Relaxed structures: Si4Ge3C

One point defect at a time was put into Si4Ge3C: C-on-Si antisite; C vacancy; O interstitial. The perfect cell has 32 atoms. Its lattice was held, and the atoms relaxed.

Si4Ge3C (P-43m), relaxed in PBE (GPAW):
{"group": "P-43m", "cell": {"a": 5.299}, "sites": [["C", "1a", 0, 0, 0], ["Ge", "3c", 0, 0.5, 0.5], ["Si", "4e", 0.2217, 0.2217, 0.2217]]}

A neutral C-on-Si antisite in Si4Ge3C (P-43m), 32-atom cell, relaxed in PBE (GPAW):
{"group": "R3m", "cell": {"a": 14.989, "c": 9.179}, "sites": [["C", "3a", 0, 0, 0.0289], ["C", "3a", 0, 0, 0.2106], ["C", "9b", 0.0004, 0.5002, 0.2532], ["Ge", "9b", 0.0738, 0.1477, 0.9316], ["Ge", "9b", 0.1637, 0.0818, 0.5776], ["Ge", "18c", 0.0829, 0.4135, 0.9177], ["Si", "9b", 0.0911, 0.1822, 0.6642], ["Si", "9b", 0.145, 0.0725, 0.3127], ["Si", "9b", 0.167, 0.334, 0.3609], ["Si", "18c", 0.0975, 0.4108, 0.6589]]}

A neutral C vacancy in Si4Ge3C (P-43m), 32-atom cell, relaxed in PBE (GPAW):
{"group": "R3m", "cell": {"a": 14.989, "c": 9.179}, "sites": [["C", "9b", 0.0002, 0.5001, 0.0054], ["Ge", "9b", 0.0842, 0.1685, 0.6643], ["Ge", "9b", 0.1387, 0.0694, 0.3402], ["Ge", "18c", 0.0037, 0.2585, 0.0082], ["Si", "3a", 0, 0, 0.0275], ["Si", "9b", 0.0843, 0.1686, 0.9222], ["Si", "9b", 0.1674, 0.3348, 0.5581], ["Si", "9b", 0.1872, 0.0936, 0.5965], ["Si", "18c", 0.0229, 0.2536, 0.2683]]}

A neutral O interstitial in Si4Ge3C (P-43m), 32-atom cell, relaxed in PBE (GPAW):
33
Lattice="5.2993 5.2993 5.2993 5.2993 -5.2993 -5.2993 5.2993 5.2993 -5.2993" pbc="T T T"
Si 10.766 2.489 -8.069
Ge 6.616 -1.342 -6.613
Ge 9.275 1.306 -6.597
Ge 6.61 3.964 -6.602
Si 13.465 2.883 -5.521
Si 7.805 2.527 -5.165
Si 5.459 0.148 -5.129
Si 10.766 5.431 -5.127
O 12.178 2.112 -4.75
C 6.628 1.383 -4.021
Ge 3.975 -1.331 -3.94
Ge 9.275 3.959 -3.944
Ge 4.08 4.066 -3.922
C 11.689 1.177 -3.815
Si 7.787 0.246 -2.884
Si 5.459 2.491 -2.786
Si 13.09 5.448 -2.79
Si 7.79 5.451 -2.787
Si 10.617 2.453 -2.651
Ge 6.63 -1.169 -1.469
Ge 9.38 6.583 -1.404
Ge 3.975 1.302 -1.307
Ge 6.616 3.975 -1.296
Ge 9.191 1.285 -1.23
Si 0.195 0.186 0.181
Si 2.483 2.475 0.155
Si 7.782 2.506 0.186
Si 5.318 5.312 0.208
C 1.34 1.34 1.333
C 6.64 1.329 1.322
Ge 3.892 3.891 1.376
Si 5.494 2.48 2.475
Si 7.77 5.41 2.55
